Relaxed structures: Hg2InSe

Films of Hg2InSe with (110) faces were cut to different thicknesses. Each has the bulk's composition, and bare surfaces. Indices refer to the conventional cell of the ordered crystal (C2/m). The in-plane lattice was held at the bulk's, and all atoms relaxed.

The (110) surface of Hg2InSe (C2/m), 3.9 Å film, relaxed in PBEsol:
8
Lattice="6.933 -0.0008 0 -2.0039 8.0491 0 0 0 16.1235" pbc="T T F"
Se 3.251 5.163 6.222
Hg -1.214 5.989 6.892
In 1.438 6.406 7.685
Hg 0 1.02 8.062
Hg 3.466 1.019 8.062
In 3.491 3.681 8.438
Hg -0.79 4.099 9.231
Se 1.678 4.925 9.902

The (110) surface of Hg2InSe (C2/m), 7.8 Å film, relaxed in PBEsol:
16
Lattice="6.933 -0.0008 0 -2.0039 8.0491 0 0 0 20.0448" pbc="T T F"
Hg -1.366 6.667 6.293
Se 2.452 4.64 6.803
Hg 5.015 3.999 7.496
In 0.678 3.052 8.075
Hg 1.756 0.469 8.302
In 1.628 6.417 8.623
Hg 4.686 1.424 9.003
Se 4.177 6.613 9.646
Se 0.752 4.493 10.398
Hg 2.247 1.634 11.042
In 3.301 4.69 11.422
Hg 5.177 2.588 11.742
In 6.254 0.005 11.97
Hg -0.086 7.107 12.549
Se 2.477 6.467 13.242
Hg -0.638 4.44 13.752
